Relaxed structures: TiMn2Al

In TiMn2Al, a fraction x of the Ti atoms was replaced by Ta. Every composition used one cell of 16 atoms with 4 of these sites, and the atoms and the lattice relaxed.

TiMn2Al (Fm-3m), spin-polarized, relaxed in PBEsol (VASP):
{"group": "Fm-3m", "cell": {"a": 5.878}, "sites": [["Al", "4b", 0, 0, 0.5], ["Mn", "8c", 0.25, 0.25, 0.25], ["Ti", "4a", 0, 0, 0]]}

TiMn2Al (Fm-3m), spin-polarized, relaxed in r2SCAN (VASP) (doubtful):
{"group": "Fm-3m", "cell": {"a": 6.042}, "sites": [["Al", "4b", 0, 0, 0.5], ["Mn", "8c", 0.25, 0.25, 0.25], ["Ti", "4a", 0, 0, 0]]}

TaTiMn4Al2 (P4/mmm), spin-polarized, relaxed in PBEsol (VASP):
{"group": "P4/mmm", "cell": {"a": 4.174, "c": 5.897}, "sites": [["Al", "1b", 0, 0, 0.5], ["Al", "1c", 0.5, 0.5, 0], ["Mn", "4i", 0, 0.5, 0.2524], ["Ta", "1a", 0, 0, 0], ["Ti", "1d", 0.5, 0.5, 0.5]]}

TaTiMn4Al2 (P4/mmm), spin-polarized, relaxed in r2SCAN (VASP) (doubtful):
{"group": "P4/mmm", "cell": {"a": 4.342, "c": 6.135}, "sites": [["Al", "1b", 0, 0, 0.5], ["Al", "1c", 0.5, 0.5, 0], ["Mn", "4i", 0, 0.5, 0.2507], ["Ta", "1a", 0, 0, 0], ["Ti", "1d", 0.5, 0.5, 0.5]]}

TaMn2Al (Fm-3m), spin-polarized, relaxed in PBEsol (VASP):
{"group": "Fm-3m", "cell": {"a": 5.927}, "sites": [["Al", "4b", 0, 0, 0.5], ["Mn", "8c", 0.25, 0.25, 0.25], ["Ta", "4a", 0, 0, 0]]}

TaMn2Al (Fm-3m), spin-polarized, relaxed in r2SCAN (VASP) (doubtful):
{"group": "Fm-3m", "cell": {"a": 6.134}, "sites": [["Al", "4b", 0, 0, 0.5], ["Mn", "8c", 0.25, 0.25, 0.25], ["Ta", "4a", 0, 0, 0]]}
